PbSn4S2Te3 (I4mm)

The starting structure is that of PbSn4Te5 (I4/mmm), with 2/5 of the Te replaced by S in one ordered arrangement.

We optimised the atoms and lattice with plane-wave r2SCAN in VASP, keeping the symmetry. For comparison we relaxed it with PBEsol (VASP) and the machine-learned potential PET-MAD-S 1.6.

Computing times, on virtual CPUs of a shared Intel Xeon server
Method | k-points | One run
r2SCAN (VASP) | 7×7×7 | 5.8 min on 4 CPUs
PBEsol (VASP) | 7×7×7 | 4.7 min on 2 CPUs
HSEsol (VASP) | 4×4×4 | 5.9 min on 16 CPUs
PET-MAD-S 1.6 | n/a | under 1 s on 1 CPU
One run is the wall time to compute the 10-atom cell from scratch, at fixed geometry with those k-points, plus any analysis of its bands, orbitals and charges, which differs between methods.

A machine-learned potential finds that this structure, once disturbed, distorts and gains at least 38 meV per atom. Spin-orbit coupling is left out of the properties listed below, though the crystal holds Pb and Te. The formation energy's elemental references include the S8 molecule.

The crystal is tetragonal (I4mm). Its primitive cell in extended XYZ format, in Å:
10
Lattice="0 -4.3958 0 -4.3958 0 0 2.1979 -2.1979 -15.81" pbc="T T T"
S -2.198 -2.198 -12.485
S 0 -4.396 -9.764
Sn -2.198 -2.198 -3.187
Sn 0 -4.396 -6.288
Sn -2.198 -2.198 -9.649
Sn 0 -4.396 -12.336
Te -2.198 -2.198 -0.187
Te 0 -4.396 -3.301
Te -2.198 -2.198 -6.517
Pb -2.198 -2.198 -15.334

Method | Band gap (eV) | Formation energy (eV/atom) | Volume per atom (Å³)
r2SCAN | 0.21 | −0.315 | 30.55
PBEsol | 0.00 | −0.316 | 29.03
PET-MAD-S 1.6 | n/a | −0.339 | 30.64

The r2SCAN gap is so narrow that the bands may be crossed or inverted.

At 0 K, PET-MAD-S 1.6 finds it unstable, with imaginary vibration at the zone centre (down to 117i cm⁻¹).